Relaxed structures: Sc3AlN4

In Sc3AlN4, every Al atom was replaced by Ga or In. Each began in the structure of Sc3AlN4, and the atoms and the lattice relaxed within its symmetry.

Sc3AlN4 (Cmmm), relaxed in MS1 (VASP):
{"group": "Cmmm", "cell": {"a": 6.236, "b": 8.88, "c": 3.128}, "sites": [["Al", "2b", 0, 0.5, 0], ["N", "4h", 0.2359, 0.5, 0.5], ["N", "4i", 0, 0.2536, 0], ["Sc", "2a", 0, 0, 0], ["Sc", "4f", 0.25, 0.25, 0.5]]}

Sc3AlN4 (Cmmm), relaxed in r2SCAN+rVV10 (VASP):
{"group": "Cmmm", "cell": {"a": 6.207, "b": 8.834, "c": 3.112}, "sites": [["Al", "2b", 0, 0.5, 0], ["N", "4h", 0.2359, 0.5, 0.5], ["N", "4i", 0, 0.2542, 0], ["Sc", "2a", 0, 0, 0], ["Sc", "4f", 0.25, 0.25, 0.5]]}

Sc3AlN4 (Cmmm), relaxed in HSE06 (VASP):
{"group": "Cmmm", "cell": {"a": 6.199, "b": 8.832, "c": 3.109}, "sites": [["Al", "2b", 0, 0.5, 0], ["N", "4h", 0.2365, 0.5, 0.5], ["N", "4i", 0, 0.2534, 0], ["Sc", "2a", 0, 0, 0], ["Sc", "4f", 0.25, 0.25, 0.5]]}

Sc3AlN4 (Cmmm), relaxed in HSE03 (VASP):
{"group": "Cmmm", "cell": {"a": 6.201, "b": 8.833, "c": 3.11}, "sites": [["Al", "2b", 0, 0.5, 0], ["N", "4h", 0.2364, 0.5, 0.5], ["N", "4i", 0, 0.2535, 0], ["Sc", "2a", 0, 0, 0], ["Sc", "4f", 0.25, 0.25, 0.5]]}

Sc3GaN4 (Cmmm), relaxed in MS1 (VASP):
{"group": "Cmmm", "cell": {"a": 6.259, "b": 9.038, "c": 3.154}, "sites": [["Ga", "2b", 0, 0.5, 0], ["N", "4h", 0.2406, 0.5, 0.5], ["N", "4i", 0, 0.2459, 0], ["Sc", "2a", 0, 0, 0], ["Sc", "4f", 0.25, 0.25, 0.5]]}

Sc3GaN4 (Cmmm), relaxed in r2SCAN+rVV10 (VASP):
{"group": "Cmmm", "cell": {"a": 6.223, "b": 8.971, "c": 3.138}, "sites": [["Ga", "2b", 0, 0.5, 0], ["N", "4h", 0.2405, 0.5, 0.5], ["N", "4i", 0, 0.2469, 0], ["Sc", "2a", 0, 0, 0], ["Sc", "4f", 0.25, 0.25, 0.5]]}

Sc3GaN4 (Cmmm), relaxed in HSE06 (VASP):
{"group": "Cmmm", "cell": {"a": 6.218, "b": 8.966, "c": 3.134}, "sites": [["Ga", "2b", 0, 0.5, 0], ["N", "4h", 0.2408, 0.5, 0.5], ["N", "4i", 0, 0.2468, 0], ["Sc", "2a", 0, 0, 0], ["Sc", "4f", 0.25, 0.25, 0.5]]}

Sc3GaN4 (Cmmm), relaxed in HSE03 (VASP):
{"group": "Cmmm", "cell": {"a": 6.221, "b": 8.972, "c": 3.136}, "sites": [["Ga", "2b", 0, 0.5, 0], ["N", "4h", 0.2408, 0.5, 0.5], ["N", "4i", 0, 0.2468, 0], ["Sc", "2a", 0, 0, 0], ["Sc", "4f", 0.25, 0.25, 0.5]]}

Sc3InN4 (Cmmm), relaxed in MS1 (VASP):
{"group": "Cmmm", "cell": {"a": 6.417, "b": 9.161, "c": 3.23}, "sites": [["In", "2b", 0, 0.5, 0], ["N", "4h", 0.2423, 0, 0.5], ["N", "4i", 0, 0.2436, 0], ["Sc", "2a", 0, 0, 0], ["Sc", "4f", 0.25, 0.25, 0.5]]}

Sc3InN4 (Cmmm), relaxed in r2SCAN+rVV10 (VASP):
{"group": "Cmmm", "cell": {"a": 6.392, "b": 9.115, "c": 3.218}, "sites": [["In", "2b", 0, 0.5, 0], ["N", "4h", 0.2427, 0, 0.5], ["N", "4i", 0, 0.2438, 0], ["Sc", "2a", 0, 0, 0], ["Sc", "4f", 0.25, 0.25, 0.5]]}

Sc3InN4 (Cmmm), relaxed in HSE06 (VASP):
{"group": "Cmmm", "cell": {"a": 6.384, "b": 9.1, "c": 3.213}, "sites": [["In", "2b", 0, 0.5, 0], ["N", "4h", 0.2429, 0, 0.5], ["N", "4i", 0, 0.244, 0], ["Sc", "2a", 0, 0, 0], ["Sc", "4f", 0.25, 0.25, 0.5]]}

Sc3InN4 (Cmmm), relaxed in HSE03 (VASP):
{"group": "Cmmm", "cell": {"a": 6.388, "b": 9.105, "c": 3.214}, "sites": [["In", "2b", 0, 0.5, 0], ["N", "4h", 0.2428, 0, 0.5], ["N", "4i", 0, 0.2439, 0], ["Sc", "2a", 0, 0, 0], ["Sc", "4f", 0.25, 0.25, 0.5]]}
